Relaxed structures: Pt2Ga3

The amount of Cd in Pt2Ga3 was varied, by putting it in place of one Ga atom (6-fold site) in cells of 45, 30 and 15 atoms. In each cell the atoms and the lattice relaxed.

Cd substituting for Ga (6-fold site) in Pt2Ga3 (P-3m1), 3.7% Cd, relaxed in r2SCAN:
{"group": "R-3m", "cell": {"a": 12.819, "c": 15.66}, "sites": [["Cd", "3a", 0, 0, 0], ["Ga", "6c", 0, 0, 0.3337], ["Ga", "18f", 0, 0.3357, 0], ["Ga", "18h", 0.1096, 0.2192, 0.7865], ["Ga", "18h", 0.1107, 0.2214, 0.452], ["Ga", "18h", 0.1111, 0.2222, 0.116], ["Pt", "18h", 0.0999, 0.55, 0.6116], ["Pt", "18h", 0.1097, 0.2194, 0.6117], ["Pt", "18h", 0.1106, 0.5553, 0.9428]]}

Cd substituting for Ga (6-fold site) in Pt2Ga3 (P-3m1), 3.7% Cd, relaxed in PBEsol:
{"group": "R-3m", "cell": {"a": 12.792, "c": 15.634}, "sites": [["Cd", "3a", 0, 0, 0], ["Ga", "6c", 0, 0, 0.334], ["Ga", "18f", 0, 0.3356, 0], ["Ga", "18h", 0.1097, 0.2195, 0.7865], ["Ga", "18h", 0.1108, 0.2216, 0.4523], ["Ga", "18h", 0.1109, 0.2218, 0.1166], ["Pt", "18h", 0.1009, 0.5504, 0.6123], ["Pt", "18h", 0.1101, 0.2202, 0.6125], ["Pt", "18h", 0.111, 0.5555, 0.9442]]}

Cd substituting for Ga (6-fold site) in Pt2Ga3 (P-3m1), 5.56% Cd, relaxed in r2SCAN:
{"group": "P-31m", "cell": {"a": 7.388, "c": 10.509}, "sites": [["Cd", "1a", 0, 0, 0], ["Ga", "1b", 0, 0, 0.5], ["Ga", "2c", "1/3", "2/3", 0], ["Ga", "2d", "1/3", "2/3", 0.5], ["Ga", "6k", 0, 0.325, 0.1779], ["Ga", "6k", 0, 0.3358, 0.6764], ["Pt", "6k", 0, 0.3325, 0.417], ["Pt", "6k", 0, 0.3483, 0.9124]]}

Cd substituting for Ga (6-fold site) in Pt2Ga3 (P-3m1), 5.56% Cd, relaxed in PBEsol:
{"group": "P-31m", "cell": {"a": 7.389, "c": 10.437}, "sites": [["Cd", "1a", 0, 0, 0], ["Ga", "1b", 0, 0, 0.5], ["Ga", "2c", "1/3", "2/3", 0], ["Ga", "2d", "1/3", "2/3", 0.5], ["Ga", "6k", 0, 0.3252, 0.1777], ["Ga", "6k", 0, 0.3358, 0.6768], ["Pt", "6k", 0, 0.3327, 0.4184], ["Pt", "6k", 0, 0.3471, 0.9146]]}

Cd substituting for Ga (6-fold site) in Pt2Ga3 (P-3m1), 11.1% Cd, relaxed in r2SCAN:
{"group": "R-3", "cell": {"a": 7.449, "c": 15.695}, "sites": [["Cd", "3a", 0, 0, 0], ["Ga", "6c", 0, 0, 0.3336], ["Ga", "18f", 0.002, 0.3252, 0.1169], ["Pt", "18f", 0.0015, 0.349, 0.942]]}

Cd substituting for Ga (6-fold site) in Pt2Ga3 (P-3m1), 11.1% Cd, relaxed in PBEsol:
{"group": "R-3", "cell": {"a": 7.436, "c": 15.606}, "sites": [["Cd", "3a", 0, 0, 0], ["Ga", "6c", 0, 0, 0.3334], ["Ga", "18f", 0.0023, 0.3251, 0.1171], ["Pt", "18f", 0.0014, 0.3482, 0.9431]]}
